Crystal record: ZrRuCoGa (F-43m)

The starting structure is a calculated one from the Open Quantum Materials Database.

How was it computed?
Our DFT code relaxed the cell in PBEsol, with our DFT code's soft PAW datasets, plane waves to 420 eV, Gaussian smearing of 0.1 eV. A copy was also relaxed with the machine-learned potential PET-OMat-S.

Computing times, on virtual CPUs of a shared AMD EPYC server
Method | k-points | One run
PBEsol (our DFT code) | 10×10×10 | 21 s on 1 CPU
r2SCAN (our DFT code) | 10×10×10 | 28 s on 1 CPU
r2SCAN-L (VASP) | 10×10×10 | not given
HISS (our DFT code) | 8×8×8 | 55 s on 2 CPUs
HSE06 (our DFT code) | 8×8×8 | 56 s on 2 CPUs
PET-OMat-S | n/a | under 1 s on 1 CPU
PBEsol+DMFT (w2dynamics) | 18×18×18 | not given
One run is the wall time to compute the 4-atom cell from scratch, at fixed geometry with those k-points, plus any analysis of its bands, orbitals and charges, which differs between methods. DMFT's k-points and times are for primitive cells, which can have fewer atoms, and one run covers its bands and all the iterations of its loop.

The properties listed below are for a state with no moment on Co. The plasma energy is the unscreened one, from the bands' slopes on the Fermi surface, which was sampled on a fine grid of its own, and not on the k-mesh. It is not the plasmon's energy, which is shifted by transitions between bands. Among metals that have been measured, Drude fits to optical data mostly come within 10% of such values for simple and noble metals. They are up to about 40% lower for transition metals and their compounds, and lower still for strongly correlated ones. The product ρλ of resistivity and mean free path follows from the Fermi surface alone, which was sampled on a fine grid of its own, and not on the k-mesh. It assumes one mean free path λ for all electrons, and gives neither ρ nor λ by itself. The smaller it is, the less resistivity a thin film's or wire's surfaces add. As a guide to real films it is rough: among metals that have been measured, fits to resistivity against thickness match it for some, and are larger for most, at times tenfold.

Where are the atoms?
The crystal is cubic (F-43m). Its primitive cell in extended XYZ format, in Å:
4
Lattice="0 3.0541 3.0541 3.0541 0 3.0541 3.0541 3.0541 0" pbc="T T T"
Co 4.581 4.581 4.581
Ga 3.054 3.054 3.054
Zr 0 0 0
Ru 1.527 1.527 1.527

What does the calculation predict?
Formation energy (eV/atom): PBEsol gives −0.525, PET-OMat-S gives −0.501
Volume per atom (Å³): PBEsol gives 14.24, PET-OMat-S gives 14.79
Drude plasma energy (mean over directions), in eV: PBEsol gives 1.57
Resistivity times mean free path, ρλ (mean over directions), in 10⁻¹⁶ Ω m²: PBEsol gives 74.0

It has no band gap in PBEsol, and the states at the Fermi level are mainly Co d and Ru d. With a finer grid through the Fermi surface, PBEsol gives a Drude plasma energy (mean over directions) of 1.61 eV. Dynamical mean-field theory (PBEsol+DMFT in w2dynamics; U = 7.3 eV and J = 0.88 eV on Co d; U = 4.7 eV and J = 0.62 eV on Ru d) describes the paramagnet at 600 K. Such results depend on U and J. The paramagnet is a Fermi liquid. It has a mass enhancement of 1.3 and no large unscreened d moment.

What is known of its stability?
At 0 K, PBEsol finds no imaginary vibration in a supercell of 256 atoms.